Relaxed structures: Cd4S3Se

Superlattices of Cd4S3Se and Hg4S3Se were built with (001) interfaces. Each has n planes of Cd and then n of Hg, and n was varied. Each stands free: its atoms and lattice relaxed, so the two kinds of layer share one in-plane lattice. The two pure crystals are given unstrained, in the same structure.

Hg4S3Se (Amm2), relaxed in PBE (VASP) (doubtful):
{"group": "Amm2", "cell": {"a": 4.288, "b": 8.588, "c": 12.145}, "sites": [["Hg", "2a", 0, 0, 0.5071], ["Hg", "2a", 0, 0, 0.9993], ["Hg", "4e", 0.5, 0.2434, 0.7472], ["S", "2b", 0.5, 0, 0.8752], ["S", "4d", 0, 0.2485, 0.1249], ["Se", "2b", 0.5, 0, 0.3743]]}
